Triclinic TiTeSe2S2 from first principles

TiTeSe2S2 was derived from HfTeSe4 (C2/m) by replacing 50% of the Se by S in an ordered pattern, then replacing Hf by Ti.

The geometry is from r2SCAN+D3(BJ) (our DFT code, 500 eV cutoff) under symmetry constraints. Single-point runs followed with the hybrid HSE06+D3(BJ) (VASP). Values from rVV10 (our DFT code) follow a separate relaxation.

Computing times, on virtual CPUs of a shared AMD EPYC server
Method | k-points | One run
r2SCAN+D3(BJ) (our DFT code) | 6×6×5 | 96 s on 2 CPUs
rVV10 (our DFT code) | 6×6×5 | 58 s on 2 CPUs
HSE06+D3(BJ) (VASP) | 3×3×3 | not given
PBEsol+DMFT (w2dynamics) | 6×6×6 | not given
One run is the wall time to compute the 12-atom cell from scratch, at fixed geometry with those k-points, plus any analysis of its bands, orbitals and charges, which differs between methods. DMFT's k-points and times are for primitive cells, which can have fewer atoms, and one run covers its bands and all the iterations of its loop.

Spin-orbit coupling is left out of the properties listed below, though the crystal holds Te. The formation energy's elemental references include the S8 molecule.

data_TiTeSe2S2
_symmetry_space_group_name_H-M 'P-1'
_symmetry_Int_Tables_number 2
_cell_length_a 6.961
_cell_length_b 7.064
_cell_length_c 7.306
_cell_angle_alpha 104.25
_cell_angle_beta 105.99
_cell_angle_gamma 115.64
loop_
_atom_site_label
_atom_site_fract_x
_atom_site_fract_y
_atom_site_fract_z
Se1 0.45 0.1773 0.6592
S1 0.4321 0.1939 0.1604
S2 0.0355 0.2594 0.8199
Se2 0.0184 0.2768 0.3213
Te1 0.5 0.5 0
Te2 0.5 0.5 0.5
Ti1 0 0 0
Ti2 0 0 0.5

At 0 K, rVV10 finds it unstable, with imaginary vibration at the zone centre (down to 84i cm⁻¹).

Property | r2SCAN+D3(BJ) | HSE06+D3(BJ) | rVV10
Band gap (eV) | 0.09 | 0.46 | 0.09
Formation energy (eV/atom) | −0.700 | n/a | −0.606
Volume per atom (Å³) | 23.53 | n/a | 24.23
Bulk modulus (GPa) | n/a | n/a | 36

The r2SCAN+D3(BJ) gap is so narrow that the bands may be crossed or inverted. r2SCAN in our DFT code has no result, as its electronic state failed the program's own checks. Dynamical mean-field theory (PBEsol+DMFT in w2dynamics; U = 3.7 eV and J = 0.57 eV on Ti d; a static U of 3 eV on S p and 3 eV on Se p and 2 eV on Te p) describes the paramagnet at 600 K. Such results depend on U and J, and some true Mott insulators stay metals. The paramagnet is a Fermi liquid. It has a mass enhancement of 1.1 and no large unscreened d moment.